Relaxed structures: Zr4GaAlC2

One point defect at a time was put into Zr4GaAlC2: Ga vacancy; Al-on-Ga antisite; Zr vacancy (site 2 of 2). The perfect cell has 32 atoms. Its lattice was held, and the atoms relaxed.

Zr4GaAlC2 (P-6m2), relaxed in PBE (VASP):
{"group": "P-6m2", "cell": {"a": 3.327, "c": 14.441}, "sites": [["Al", "1b", 0, 0, 0.5], ["C", "2h", "1/3", "2/3", 0.2471], ["Ga", "1e", "2/3", "1/3", 0], ["Zr", "2g", 0, 0, 0.1601], ["Zr", "2i", "2/3", "1/3", 0.3349]]}

A neutral Ga vacancy in Zr4GaAlC2 (P-6m2), 32-atom cell, relaxed in PBE (VASP):
{"group": "P-6m2", "cell": {"a": 6.654, "c": 14.441}, "sites": [["Al", "1d", "1/3", "2/3", 0.5], ["Al", "3k", 0.3351, 0.1676, 0.5], ["C", "2i", "2/3", "1/3", 0.2449], ["C", "6n", 0.1663, 0.3325, 0.2454], ["Ga", "3j", 0.0187, 0.5094, 0], ["Zr", "2g", 0, 0, 0.3327], ["Zr", "2h", "1/3", "2/3", 0.1595], ["Zr", "6n", 0.0004, 0.5002, 0.3336], ["Zr", "6n", 0.3372, 0.1686, 0.1584]]}

A neutral Al-on-Ga antisite in Zr4GaAlC2 (P-6m2), 32-atom cell, relaxed in PBE (VASP):
{"group": "P-6m2", "cell": {"a": 6.654, "c": 14.441}, "sites": [["Al", "1a", 0, 0, 0], ["Al", "1d", "1/3", "2/3", 0.5], ["Al", "3k", 0.3296, 0.1648, 0.5], ["C", "2i", "2/3", "1/3", 0.2486], ["C", "6n", 0.1672, 0.3344, 0.2477], ["Ga", "3j", 0.5075, 0.0151, 0], ["Zr", "2g", 0, 0, 0.3353], ["Zr", "2h", "1/3", "2/3", 0.1596], ["Zr", "6n", 0.0005, 0.5003, 0.3356], ["Zr", "6n", 0.3338, 0.1669, 0.1613]]}

A neutral Zr vacancy (site 2 of 2) in Zr4GaAlC2 (P-6m2), 32-atom cell, relaxed in PBE (VASP):
{"group": "P3m1", "cell": {"a": 6.654, "c": 14.441}, "sites": [["Al", "1b", "1/3", "2/3", 0.502], ["Al", "3d", 0.3633, 0.1816, 0.5014], ["C", "1c", "2/3", "1/3", 0.2502], ["C", "1c", "2/3", "1/3", 0.7539], ["C", "3d", 0.1668, 0.3337, 0.7542], ["C", "3d", 0.1758, 0.3516, 0.2407], ["Ga", "1a", 0, 0, 0.0017], ["Ga", "3d", 0.5164, 0.0328, 0.0006], ["Zr", "1a", 0, 0, 0.6638], ["Zr", "1b", "1/3", "2/3", 0.1502], ["Zr", "1b", "1/3", "2/3", 0.8439], ["Zr", "3d", 0.0005, 0.5003, 0.6661], ["Zr", "3d", 0.0096, 0.5048, 0.3324], ["Zr", "3d", 0.3272, 0.1636, 0.1641], ["Zr", "3d", 0.3331, 0.1665, 0.8403]]}
